Relaxed structures: Ga2Se3

Biaxial strain was applied to Ga2Se3 in the (010) plane. Positive strain is tensile. The atoms and the rest of the lattice relaxed, so that the only stress is the imposed one.

Ga2Se3 (Cc), relaxed in PBEsol+D3 (SIESTA):
{"group": "Cc", "cell": {"a": 6.635, "b": 11.538, "c": 6.626, "beta": 108.94}, "sites": [["Ga", "4a", 0.0298, 0.2536, 0.5052], ["Ga", "4a", 0.4996, 0.4137, 0.5009], ["Se", "4a", 0.1253, 0.4222, 0.3537], ["Se", "4a", 0.1384, 0.2676, 0.8966], ["Se", "4a", 0.177, 0.0785, 0.3912]]}

Ga2Se3 (Cc), +1.5% biaxial strain in the (010) plane, relaxed in r2SCAN (our DFT code):
{"group": "Cc", "cell": {"a": 6.824, "b": 11.722, "c": 6.794, "beta": 108.64}, "sites": [["Ga", "4a", 0.0016, 0.0861, 0.9984], ["Ga", "4a", 0.4689, 0.2481, 0.9941], ["Se", "4a", 0.3429, 0.4219, 0.1161], ["Se", "4a", 0.3533, 0.2433, 0.6103], ["Se", "4a", 0.3632, 0.085, 0.1336]]}

Ga2Se3 (Cc), +1.5% biaxial strain in the (010) plane, relaxed in PBEsol (our DFT code):
{"group": "Cc", "cell": {"a": 6.75, "b": 11.563, "c": 6.737, "beta": 108.85}, "sites": [["Ga", "4a", 0.001, 0.0868, 0.9983], ["Ga", "4a", 0.47, 0.2482, 0.9936], ["Se", "4a", 0.334, 0.4224, 0.1133], ["Se", "4a", 0.3571, 0.2373, 0.6075], ["Se", "4a", 0.3678, 0.0827, 0.1397]]}

Ga2Se3 (Cc), +1.5% biaxial strain in the (010) plane, relaxed in LDA (GPAW):
{"group": "Cc", "cell": {"a": 6.678, "b": 11.397, "c": 6.682, "beta": 109.03}, "sites": [["Ga", "4a", 0, 0.0869, 0.9981], ["Ga", "4a", 0.4712, 0.2477, 0.9937], ["Se", "4a", 0.3288, 0.4222, 0.1117], ["Se", "4a", 0.3595, 0.2341, 0.6065], ["Se", "4a", 0.3703, 0.0802, 0.1424]]}

Ga2Se3 (Cc), +1.5% biaxial strain in the (010) plane, relaxed in PBEsol+D3 (SIESTA):
{"group": "Cc", "cell": {"a": 6.734, "b": 11.452, "c": 6.725, "beta": 108.94}, "sites": [["Ga", "4a", 0.0015, 0.0872, 0.9983], ["Ga", "4a", 0.4706, 0.2463, 0.9931], ["Se", "4a", 0.3277, 0.4219, 0.1114], ["Se", "4a", 0.3589, 0.2325, 0.6047], ["Se", "4a", 0.3712, 0.0786, 0.145]]}

Ga2Se3 (Cc), +3% biaxial strain in the (010) plane, relaxed in r2SCAN (our DFT code):
{"group": "Cc", "cell": {"a": 6.925, "b": 11.648, "c": 6.894, "beta": 108.64}, "sites": [["Ga", "4a", 0.0025, 0.0872, 0.9982], ["Ga", "4a", 0.469, 0.2478, 0.993], ["Se", "4a", 0.3478, 0.4222, 0.1184], ["Se", "4a", 0.3508, 0.2437, 0.6117], ["Se", "4a", 0.3597, 0.0853, 0.1311]]}

Ga2Se3 (Cc), +3% biaxial strain in the (010) plane, relaxed in PBEsol (our DFT code):
{"group": "Cc", "cell": {"a": 6.849, "b": 11.491, "c": 6.837, "beta": 108.85}, "sites": [["Ga", "4a", 0.0019, 0.0877, 0.998], ["Ga", "4a", 0.4701, 0.2478, 0.9925], ["Se", "4a", 0.3393, 0.4226, 0.1159], ["Se", "4a", 0.3544, 0.2378, 0.6089], ["Se", "4a", 0.3641, 0.083, 0.1371]]}

Ga2Se3 (Cc), +3% biaxial strain in the (010) plane, relaxed in LDA (GPAW):
{"group": "Cc", "cell": {"a": 6.777, "b": 11.323, "c": 6.78, "beta": 109.03}, "sites": [["Ga", "4a", 0.001, 0.0878, 0.9977], ["Ga", "4a", 0.4714, 0.2473, 0.9925], ["Se", "4a", 0.3341, 0.4223, 0.1144], ["Se", "4a", 0.3568, 0.2346, 0.608], ["Se", "4a", 0.3666, 0.0805, 0.1398]]}

Ga2Se3 (Cc), +3% biaxial strain in the (010) plane, relaxed in PBEsol+D3 (SIESTA):
{"group": "Cc", "cell": {"a": 6.834, "b": 11.379, "c": 6.825, "beta": 108.94}, "sites": [["Ga", "4a", 0.0026, 0.0882, 0.9977], ["Ga", "4a", 0.4707, 0.2461, 0.9917], ["Se", "4a", 0.3324, 0.4224, 0.1138], ["Se", "4a", 0.3563, 0.2329, 0.6062], ["Se", "4a", 0.3677, 0.0793, 0.1431]]}

Ga2Se3 (Cc), +4.5% biaxial strain in the (010) plane, relaxed in r2SCAN (our DFT code):
{"group": "Cc", "cell": {"a": 7.026, "b": 11.586, "c": 6.995, "beta": 108.64}, "sites": [["Ga", "4a", 0.0034, 0.0883, 0.9981], ["Ga", "4a", 0.4689, 0.2476, 0.9921], ["Se", "4a", 0.3483, 0.2444, 0.6131], ["Se", "4a", 0.3529, 0.4224, 0.1207], ["Se", "4a", 0.3563, 0.0857, 0.1283]]}

Ga2Se3 (Cc), +4.5% biaxial strain in the (010) plane, relaxed in PBEsol (our DFT code):
{"group": "Cc", "cell": {"a": 6.949, "b": 11.432, "c": 6.937, "beta": 108.85}, "sites": [["Ga", "4a", 0.0028, 0.0887, 0.9979], ["Ga", "4a", 0.4701, 0.2475, 0.9917], ["Se", "4a", 0.3447, 0.4228, 0.1184], ["Se", "4a", 0.3517, 0.2385, 0.6104], ["Se", "4a", 0.3604, 0.0833, 0.1341]]}

Ga2Se3 (Cc), +4.5% biaxial strain in the (010) plane, relaxed in LDA (GPAW):
{"group": "Cc", "cell": {"a": 6.875, "b": 11.262, "c": 6.879, "beta": 109.03}, "sites": [["Ga", "4a", 0.0018, 0.0887, 0.9975], ["Ga", "4a", 0.4715, 0.2469, 0.9916], ["Se", "4a", 0.3396, 0.4225, 0.1169], ["Se", "4a", 0.354, 0.2354, 0.6095], ["Se", "4a", 0.3629, 0.0808, 0.1368]]}

Ga2Se3 (Cc), +4.5% biaxial strain in the (010) plane, relaxed in PBEsol+D3 (SIESTA):
{"group": "Cc", "cell": {"a": 6.933, "b": 11.318, "c": 6.924, "beta": 108.94}, "sites": [["Ga", "4a", 0.0034, 0.0891, 0.9975], ["Ga", "4a", 0.4708, 0.2459, 0.9906], ["Se", "4a", 0.3374, 0.4226, 0.1161], ["Se", "4a", 0.3539, 0.2334, 0.6075], ["Se", "4a", 0.3642, 0.0798, 0.1406]]}

Ga2Se3 (Cc), +4.5% biaxial strain in the (010) plane, other dimensions held, relaxed in r2SCAN (our DFT code):
{"group": "Cc", "cell": {"a": 7.026, "b": 11.811, "c": 6.995, "beta": 108.64}, "sites": [["Ga", "4a", 0.003, 0.0877, 0.9981], ["Ga", "4a", 0.4676, 0.2491, 0.9923], ["Se", "4a", 0.3478, 0.2472, 0.6134], ["Se", "4a", 0.3551, 0.4228, 0.1203], ["Se", "4a", 0.3562, 0.0893, 0.1282]]}

Ga2Se3 (Cc), +4.5% biaxial strain in the (010) plane, other dimensions held, relaxed in PBEsol (our DFT code):
{"group": "Cc", "cell": {"a": 6.949, "b": 11.649, "c": 6.937, "beta": 108.85}, "sites": [["Ga", "4a", 0.0024, 0.0881, 0.9979], ["Ga", "4a", 0.4689, 0.2488, 0.992], ["Se", "4a", 0.3468, 0.4231, 0.118], ["Se", "4a", 0.3513, 0.2416, 0.6108], ["Se", "4a", 0.3604, 0.0866, 0.1337]]}

Ga2Se3 (Cc), +4.5% biaxial strain in the (010) plane, other dimensions held, relaxed in LDA (GPAW):
{"group": "Cc", "cell": {"a": 6.875, "b": 11.49, "c": 6.879, "beta": 109.03}, "sites": [["Ga", "4a", 0.0014, 0.088, 0.9977], ["Ga", "4a", 0.4702, 0.2482, 0.9922], ["Se", "4a", 0.3417, 0.4227, 0.1166], ["Se", "4a", 0.3536, 0.2387, 0.61], ["Se", "4a", 0.3629, 0.0839, 0.1359]]}

Ga2Se3 (Cc), +4.5% biaxial strain in the (010) plane, other dimensions held, relaxed in PBEsol+D3 (SIESTA):
{"group": "Cc", "cell": {"a": 6.933, "b": 11.539, "c": 6.924, "beta": 108.94}, "sites": [["Ga", "4a", 0.0028, 0.0882, 0.998], ["Ga", "4a", 0.4697, 0.2468, 0.9917], ["Se", "4a", 0.3391, 0.4225, 0.1157], ["Se", "4a", 0.3538, 0.2365, 0.608], ["Se", "4a", 0.3644, 0.0819, 0.139]]}
